Relaxed structures: Be12W

One point defect at a time was put into Be12W: Be vacancy (10-fold site); W vacancy. The perfect cell has 52 atoms. Its lattice was held, and the atoms relaxed.

Be12W (I4/mmm), relaxed in r2SCAN:
{"group": "I4/mmm", "cell": {"a": 7.195, "c": 4.194}, "sites": [["Be", "8f", 0.25, 0.25, 0.25], ["Be", "8i", 0, 0.3508, 0], ["Be", "8j", 0, 0.2102, 0.5], ["W", "2a", 0, 0, 0]]}

Be12W (I4/mmm), relaxed in PBEsol:
{"group": "I4/mmm", "cell": {"a": 7.171, "c": 4.183}, "sites": [["Be", "8f", 0.25, 0.25, 0.25], ["Be", "8i", 0, 0.3507, 0], ["Be", "8j", 0, 0.2105, 0.5], ["W", "2a", 0, 0, 0]]}

A neutral Be vacancy (10-fold site) in Be12W (I4/mmm), 52-atom cell, relaxed in r2SCAN:
{"group": "C2/m", "cell": {"a": 13.187, "b": 10.176, "c": 8.388, "beta": 129.5}, "sites": [["Be", "2a", 0, 0, 0], ["Be", "2b", 0, 0.5, 0], ["Be", "2c", 0, 0, 0.5], ["Be", "4e", 0.25, 0.25, 0], ["Be", "4f", 0.25, 0.25, 0.5], ["Be", "4i", 0.0002, 0, 0.2508], ["Be", "4i", 0.0024, 0.5, 0.2559], ["Be", "8j", 0.0738, 0.1779, 0.6976], ["Be", "8j", 0.074, 0.3265, 0.9426], ["Be", "8j", 0.0741, 0.1757, 0.2002], ["Be", "8j", 0.0764, 0.3279, 0.4518], ["Be", "8j", 0.1439, 0.3969, 0.7645], ["Be", "8j", 0.1448, 0.3954, 0.2705], ["Be", "8j", 0.1451, 0.1052, 0.0198], ["Be", "8j", 0.1455, 0.105, 0.5211], ["Be", "8j", 0.2496, 0.2489, 0.2498], ["W", "4i", 0.2464, 0, 0.3725], ["W", "4i", 0.2495, 0, 0.8764]]}

A neutral Be vacancy (10-fold site) in Be12W (I4/mmm), 52-atom cell, relaxed in PBEsol:
{"group": "C2/m", "cell": {"a": 13.146, "b": 10.141, "c": 8.365, "beta": 129.52}, "sites": [["Be", "2a", 0, 0, 0], ["Be", "2b", 0, 0.5, 0], ["Be", "2c", 0, 0, 0.5], ["Be", "4e", 0.25, 0.25, 0], ["Be", "4f", 0.25, 0.25, 0.5], ["Be", "4i", 0.0002, 0, 0.2508], ["Be", "4i", 0.0025, 0.5, 0.2562], ["Be", "8j", 0.0738, 0.1779, 0.6975], ["Be", "8j", 0.0739, 0.3265, 0.9423], ["Be", "8j", 0.0741, 0.1757, 0.2001], ["Be", "8j", 0.0763, 0.3281, 0.4523], ["Be", "8j", 0.1436, 0.3967, 0.7641], ["Be", "8j", 0.1447, 0.3952, 0.2704], ["Be", "8j", 0.1449, 0.1054, 0.0196], ["Be", "8j", 0.1454, 0.1051, 0.521], ["Be", "8j", 0.2496, 0.2489, 0.2498], ["W", "4i", 0.2462, 0, 0.3724], ["W", "4i", 0.2496, 0, 0.8767]]}

A neutral W vacancy in Be12W (I4/mmm), 52-atom cell, relaxed in r2SCAN:
{"group": "I4/mmm", "cell": {"a": 10.176, "c": 8.388}, "sites": [["Be", "8h", 0.1736, 0.1736, 0], ["Be", "8h", 0.1741, 0.1741, 0.5], ["Be", "16k", 0.1749, 0.3251, 0.25], ["Be", "16l", 0.1053, 0.3946, 0], ["Be", "16m", 0.107, 0.107, 0.2515], ["Be", "16n", 0, 0.249, 0.3744], ["Be", "16n", 0, 0.2561, 0.1272], ["W", "2b", 0, 0, 0.5], ["W", "4d", 0, 0.5, 0.25]]}

A neutral W vacancy in Be12W (I4/mmm), 52-atom cell, relaxed in PBEsol:
{"group": "I4/mmm", "cell": {"a": 10.141, "c": 8.365}, "sites": [["Be", "8h", 0.1733, 0.1733, 0], ["Be", "8h", 0.1742, 0.1742, 0.5], ["Be", "16k", 0.1749, 0.3251, 0.25], ["Be", "16l", 0.1055, 0.3945, 0.5], ["Be", "16m", 0.107, 0.107, 0.2514], ["Be", "16n", 0, 0.2489, 0.3745], ["Be", "16n", 0, 0.2563, 0.1273], ["W", "2b", 0, 0, 0.5], ["W", "4d", 0, 0.5, 0.25]]}
